Relaxed structures: Mg14YSn

One point defect at a time was put into Mg14YSn: Mg vacancy (next to 12 Mg); Y-on-Mg antisite (next to 10 Mg and 2 Y); H interstitial. The perfect cell has 32 atoms. Its lattice was held, and the atoms relaxed.

Mg14YSn (P-6m2), relaxed in r2SCAN:
{"group": "P-6m2", "cell": {"a": 6.498, "c": 10.226}, "sites": [["Mg", "2h", "1/3", "2/3", 0.2402], ["Mg", "3j", 0.5068, 0.0136, 0], ["Mg", "3k", 0.0081, 0.5041, 0.5], ["Mg", "6n", 0.3344, 0.1672, 0.2571], ["Sn", "1b", 0, 0, 0.5], ["Y", "1a", 0, 0, 0]]}

Mg14YSn (P-6m2), relaxed in PBEsol:
{"group": "P-6m2", "cell": {"a": 6.478, "c": 10.188}, "sites": [["Mg", "2h", "1/3", "2/3", 0.2416], ["Mg", "3j", 0.506, 0.0119, 0], ["Mg", "3k", 0.0076, 0.5038, 0.5], ["Mg", "6n", 0.3337, 0.1668, 0.2561], ["Sn", "1b", 0, 0, 0.5], ["Y", "1a", 0, 0, 0]]}

A neutral Mg vacancy (next to 12 Mg) in Mg14YSn (P-6m2), 32-atom cell, relaxed in r2SCAN:
{"group": "P3m1", "cell": {"a": 6.498, "c": 20.452}, "sites": [["Mg", "1b", "1/3", "2/3", 0.3793], ["Mg", "1b", "1/3", "2/3", 0.62], ["Mg", "1b", "1/3", "2/3", 0.8817], ["Mg", "3d", 0.0086, 0.5043, 0.2499], ["Mg", "3d", 0.0091, 0.5046, 0.7497], ["Mg", "3d", 0.3309, 0.1655, 0.1275], ["Mg", "3d", 0.3355, 0.1678, 0.6283], ["Mg", "3d", 0.3357, 0.1679, 0.3718], ["Mg", "3d", 0.3375, 0.1687, 0.8705], ["Mg", "3d", 0.5021, 0.0042, 0.0036], ["Mg", "3d", 0.5065, 0.013, 0.4998], ["Sn", "1a", 0, 0, 0.2491], ["Sn", "1a", 0, 0, 0.7491], ["Y", "1a", 0, 0, 0.4999], ["Y", "1a", 0, 0, 0.9967]]}

A neutral Mg vacancy (next to 12 Mg) in Mg14YSn (P-6m2), 32-atom cell, relaxed in PBEsol:
{"group": "P3m1", "cell": {"a": 6.478, "c": 20.377}, "sites": [["Mg", "1b", "1/3", "2/3", 0.3786], ["Mg", "1b", "1/3", "2/3", 0.6207], ["Mg", "1b", "1/3", "2/3", 0.881], ["Mg", "3d", 0.0085, 0.5042, 0.2494], ["Mg", "3d", 0.0086, 0.5043, 0.7499], ["Mg", "3d", 0.3301, 0.165, 0.1271], ["Mg", "3d", 0.3349, 0.1675, 0.6279], ["Mg", "3d", 0.3352, 0.1676, 0.3722], ["Mg", "3d", 0.3368, 0.1684, 0.8712], ["Mg", "3d", 0.5014, 0.0028, 0.0037], ["Mg", "3d", 0.5055, 0.011, 0.4997], ["Sn", "1a", 0, 0, 0.2494], ["Sn", "1a", 0, 0, 0.7491], ["Y", "1a", 0, 0, 0.4999], ["Y", "1a", 0, 0, 0.9969]]}

A neutral Y-on-Mg antisite (next to 10 Mg and 2 Y) in Mg14YSn (P-6m2), 32-atom cell, relaxed in r2SCAN:
{"group": "Amm2", "cell": {"a": 20.452, "b": 6.498, "c": 11.255}, "sites": [["Mg", "2b", 0.5, 0, 0.5078], ["Mg", "4c", 0.1267, 0, 0.3273], ["Mg", "4c", 0.1281, 0, 0.8318], ["Mg", "4c", 0.2533, 0, 0.4948], ["Mg", "4c", 0.3726, 0, 0.8341], ["Mg", "4c", 0.3811, 0, 0.3342], ["Mg", "4d", 0, 0.2431, 0.7504], ["Mg", "4e", 0.5, 0.24, 0.7474], ["Mg", "8f", 0.1329, 0.2481, 0.5829], ["Mg", "8f", 0.2523, 0.2463, 0.2519], ["Mg", "8f", 0.3726, 0.2497, 0.5849], ["Sn", "4c", 0.2525, 0, 0.998], ["Y", "2a", 0, 0, 0.0099], ["Y", "2a", 0, 0, 0.4995], ["Y", "2b", 0.5, 0, 0.0012]]}

A neutral Y-on-Mg antisite (next to 10 Mg and 2 Y) in Mg14YSn (P-6m2), 32-atom cell, relaxed in PBEsol:
{"group": "Amm2", "cell": {"a": 20.377, "b": 6.478, "c": 11.219}, "sites": [["Mg", "2b", 0.5, 0, 0.5071], ["Mg", "4c", 0.1267, 0, 0.3278], ["Mg", "4c", 0.1279, 0, 0.8321], ["Mg", "4c", 0.2533, 0, 0.4953], ["Mg", "4c", 0.3729, 0, 0.8346], ["Mg", "4c", 0.3804, 0, 0.3344], ["Mg", "4d", 0, 0.2439, 0.7499], ["Mg", "4e", 0.5, 0.2412, 0.748], ["Mg", "8f", 0.1319, 0.248, 0.5826], ["Mg", "8f", 0.2521, 0.2464, 0.2517], ["Mg", "8f", 0.3731, 0.2497, 0.085], ["Sn", "4c", 0.2523, 0, 0.9984], ["Y", "2a", 0, 0, 0.0082], ["Y", "2a", 0, 0, 0.4986], ["Y", "2b", 0.5, 0, 0.0011]]}

A neutral H interstitial in Mg14YSn (P-6m2), 32-atom cell, relaxed in r2SCAN:
33
Lattice="6.4983 0 0 -3.2492 5.6277 0 0 0 20.4524" pbc="T T T"
Mg 0.056 3.72 2.427
Mg 1.686 0.909 2.596
Mg 4.927 0.907 2.597
Mg 3.304 3.713 2.596
Mg -1.531 2.809 5.067
Mg 1.653 2.798 5.084
Mg 0.051 5.549 5.067
Sn -3.186 5.591 5.069
Mg 4.94 0.9 7.508
Mg 1.684 0.898 7.576
Mg 3.314 3.72 7.576
Mg 0.08 3.705 7.712
Y 6.494 0.002 10.222
Mg -1.629 2.826 10.168
Mg 1.714 2.762 10.211
Mg -0.013 5.625 10.168
H 4.754 1.007 10.885
Mg 0.057 3.719 12.694
Mg 1.666 0.909 12.846
Mg 3.294 3.73 12.846
Mg 4.948 0.895 12.9
Mg -1.528 2.807 15.335
Mg 1.642 2.804 15.342
Mg 0.054 5.548 15.335
Sn -3.171 5.583 15.357
Mg 1.695 0.906 17.821
Mg 4.927 0.907 17.813
Mg 3.312 3.706 17.821
Mg 0.064 3.715 17.992
Mg 3.308 0.045 20.434
Mg 1.748 2.743 20.438
Mg 4.864 2.741 20.434
Y -3.193 5.595 20.43

A neutral H interstitial in Mg14YSn (P-6m2), 32-atom cell, relaxed in PBEsol:
33
Lattice="6.4775 0 0 -3.2388 5.6097 0 0 0 20.3769" pbc="T T T"
Mg 0.055 3.708 2.432
Mg 1.674 0.904 2.577
Mg 4.912 0.904 2.578
Mg 3.293 3.708 2.577
Mg -1.532 2.799 5.049
Mg 0.049 5.537 5.049
Mg 1.647 2.789 5.062
Sn -3.181 5.576 5.052
Mg 4.916 0.901 7.499
Mg 1.668 0.896 7.554
Mg 3.297 3.717 7.554
Mg 0.078 3.695 7.665
Mg -1.618 2.833 10.126
Mg -0.024 5.594 10.126
Y 6.468 0.006 10.183
Mg 1.705 2.755 10.17
H 4.735 1.006 10.851
Mg 0.066 3.702 12.656
Mg 1.669 0.901 12.784
Mg 3.293 3.713 12.784
Mg 4.942 0.887 12.862
Mg -1.522 2.797 15.282
Mg 1.644 2.791 15.282
Mg 0.056 5.529 15.282
Sn -3.154 5.561 15.299
Mg 1.687 0.901 17.766
Mg 4.918 0.9 17.757
Mg 3.302 3.698 17.766
Mg 0.067 3.701 17.912
Mg 3.297 0.035 20.358
Mg 1.737 2.737 20.363
Mg 4.857 2.737 20.358
Y -3.182 5.577 20.355
